Relaxed structures: KSnP

One point defect at a time was put into KSnP: K vacancy; P vacancy; Sn vacancy. The perfect cell has 24 atoms. Its lattice was held, and the atoms relaxed.

A neutral K vacancy in KSnP (P63mc), 24-atom cell, relaxed in r2SCAN (VASP):
{"group": "P3m1", "cell": {"a": 8.011, "c": 12.777}, "sites": [["K", "1c", "2/3", "1/3", 0.4972], ["K", "3d", 0.1662, 0.3324, 0.4972], ["K", "3d", 0.5001, 0.0002, 0.9979], ["P", "1a", 0, 0, 0.6739], ["P", "1c", "2/3", "1/3", 0.1769], ["P", "3d", 0.1665, 0.3331, 0.1772], ["P", "3d", 0.5002, 0.0004, 0.6729], ["Sn", "1b", "1/3", "2/3", 0.2723], ["Sn", "1b", "1/3", "2/3", 0.7683], ["Sn", "3d", 0.3318, 0.1659, 0.7727], ["Sn", "3d", 0.3325, 0.1663, 0.2733]]}

A neutral K vacancy in KSnP (P63mc), 24-atom cell, relaxed in PBEsol (GPAW):
{"group": "P3m1", "cell": {"a": 7.93, "c": 12.65}, "sites": [["K", "1c", "2/3", "1/3", 0.4971], ["K", "3d", 0.1662, 0.3323, 0.4975], ["K", "3d", 0.5002, 0.0004, 0.9984], ["P", "1a", 0, 0, 0.6733], ["P", "1c", "2/3", "1/3", 0.1761], ["P", "3d", 0.1665, 0.3329, 0.1756], ["P", "3d", 0.5004, 0.0007, 0.6718], ["Sn", "1b", "1/3", "2/3", 0.273], ["Sn", "1b", "1/3", "2/3", 0.7689], ["Sn", "3d", 0.3322, 0.1661, 0.2741], ["Sn", "3d", 0.3323, 0.1662, 0.7738]]}

A neutral P vacancy in KSnP (P63mc), 24-atom cell, relaxed in r2SCAN (VASP):
{"group": "P3m1", "cell": {"a": 8.011, "c": 12.777}, "sites": [["K", "1a", 0, 0, 0.9896], ["K", "1c", "2/3", "1/3", 0.4936], ["K", "3d", 0.1647, 0.3293, 0.5012], ["K", "3d", 0.5016, 0.0032, 0.0019], ["P", "1c", "2/3", "1/3", 0.1811], ["P", "3d", 0.166, 0.332, 0.1746], ["P", "3d", 0.5002, 0.0004, 0.6677], ["Sn", "1b", "1/3", "2/3", 0.2732], ["Sn", "1b", "1/3", "2/3", 0.7684], ["Sn", "3d", 0.3288, 0.1644, 0.2752], ["Sn", "3d", 0.359, 0.1795, 0.7733]]}

A neutral P vacancy in KSnP (P63mc), 24-atom cell, relaxed in PBEsol (GPAW):
{"group": "P3m1", "cell": {"a": 7.93, "c": 12.65}, "sites": [["K", "1a", 0, 0, 0.99], ["K", "1c", "2/3", "1/3", 0.4929], ["K", "3d", 0.1653, 0.3306, 0.4982], ["K", "3d", 0.5012, 0.0024, 0.0044], ["P", "1c", "2/3", "1/3", 0.18], ["P", "3d", 0.0011, 0.5005, 0.6652], ["P", "3d", 0.1656, 0.3312, 0.1736], ["Sn", "1b", "1/3", "2/3", 0.2735], ["Sn", "1b", "1/3", "2/3", 0.7698], ["Sn", "3d", 0.329, 0.1645, 0.2761], ["Sn", "3d", 0.3708, 0.1854, 0.7765]]}

A neutral Sn vacancy in KSnP (P63mc), 24-atom cell, spin-polarized, relaxed in r2SCAN (VASP):
{"group": "P3m1", "cell": {"a": 8.011, "c": 12.777}, "sites": [["K", "1b", "1/3", "2/3", 0.4942], ["K", "1c", "2/3", "1/3", 0.0101], ["K", "3d", 0.164, 0.3281, 0.0045], ["K", "3d", 0.3321, 0.166, 0.4899], ["P", "1b", "1/3", "2/3", 0.1747], ["P", "1c", "2/3", "1/3", 0.6688], ["P", "3d", 0.166, 0.332, 0.6705], ["P", "3d", 0.3264, 0.1632, 0.1853], ["Sn", "1a", 0, 0, 0.7703], ["Sn", "3d", 0.5007, 0.0013, 0.7692], ["Sn", "3d", 0.501, 0.0021, 0.2703]]}

A neutral Sn vacancy in KSnP (P63mc), 24-atom cell, spin-polarized, relaxed in PBEsol (GPAW) (doubtful):
{"group": "P3m1", "cell": {"a": 7.93, "c": 12.65}, "sites": [["K", "1a", 0, 0, 0.016], ["K", "1c", "2/3", "1/3", 0.4933], ["K", "3d", 0.0043, 0.5021, 0.0043], ["K", "3d", 0.168, 0.336, 0.4878], ["P", "1a", 0, 0, 0.6663], ["P", "1c", "2/3", "1/3", 0.1751], ["P", "3d", 0.0012, 0.5006, 0.6691], ["P", "3d", 0.1751, 0.3502, 0.1872], ["Sn", "1b", "1/3", "2/3", 0.7704], ["Sn", "3d", 0.3307, 0.1653, 0.2713], ["Sn", "3d", 0.3312, 0.1656, 0.7691]]}
